Relaxed structures: SnGe3Te4

In SnGe3Te4, every Sn atom was replaced by Mn or Pb. Each began in the structure of SnGe3Te4, and the atoms and the lattice relaxed within its symmetry.

SnGe3Te4 (R-3m), unstable to distortion according to a learned potential, relaxed in r2SCAN (VASP):
{"group": "R-3m", "cell": {"a": 4.288, "c": 42.171}, "sites": [["Ge", "3b", 0, 0, 0.5], ["Ge", "6c", 0, 0, 0.2471], ["Sn", "3a", 0, 0, 0], ["Te", "6c", 0, 0, 0.1264], ["Te", "6c", 0, 0, 0.3795]]}

SnGe3Te4 (R-3m), unstable to distortion according to a learned potential, relaxed in N12 (VASP):
{"group": "R-3m", "cell": {"a": 4.241, "c": 41.743}, "sites": [["Ge", "3b", 0, 0, 0.5], ["Ge", "6c", 0, 0, 0.2468], ["Sn", "3a", 0, 0, 0], ["Te", "6c", 0, 0, 0.1266], ["Te", "6c", 0, 0, 0.38]]}

MnGe3Te4 (R-3m), spin-polarized, unstable to distortion according to a learned potential, relaxed in PBEsol (VASP):
{"group": "R-3m", "cell": {"a": 4.136, "c": 40.518}, "sites": [["Ge", "3b", 0, 0, 0.5], ["Ge", "6c", 0, 0, 0.2509], ["Mn", "3a", 0, 0, 0], ["Te", "6c", 0, 0, 0.1242], ["Te", "6c", 0, 0, 0.372]]}

MnGe3Te4 (R-3m), spin-polarized, unstable to distortion according to a learned potential, relaxed in N12 (VASP):
{"group": "R-3m", "cell": {"a": 4.09, "c": 40.591}, "sites": [["Ge", "3b", 0, 0, 0.5], ["Ge", "6c", 0, 0, 0.2518], ["Mn", "3a", 0, 0, 0], ["Te", "6c", 0, 0, 0.1238], ["Te", "6c", 0, 0, 0.3713]]}

PbGe3Te4 (R-3m), unstable to distortion according to a learned potential, relaxed in r2SCAN (VASP):
{"group": "R-3m", "cell": {"a": 4.306, "c": 42.694}, "sites": [["Ge", "3b", 0, 0, 0.5], ["Ge", "6c", 0, 0, 0.2458], ["Pb", "3a", 0, 0, 0], ["Te", "6c", 0, 0, 0.1271], ["Te", "6c", 0, 0, 0.3819]]}

PbGe3Te4 (R-3m), unstable to distortion according to a learned potential, relaxed in PBEsol (VASP):
{"group": "R-3m", "cell": {"a": 4.252, "c": 42.181}, "sites": [["Ge", "3b", 0, 0, 0.5], ["Ge", "6c", 0, 0, 0.2457], ["Pb", "3a", 0, 0, 0], ["Te", "6c", 0, 0, 0.1272], ["Te", "6c", 0, 0, 0.3821]]}

PbGe3Te4 (R-3m), unstable to distortion according to a learned potential, relaxed in N12 (VASP):
{"group": "R-3m", "cell": {"a": 4.258, "c": 42.259}, "sites": [["Ge", "3b", 0, 0, 0.5], ["Ge", "6c", 0, 0, 0.2455], ["Pb", "3a", 0, 0, 0], ["Te", "6c", 0, 0, 0.1273], ["Te", "6c", 0, 0, 0.3825]]}
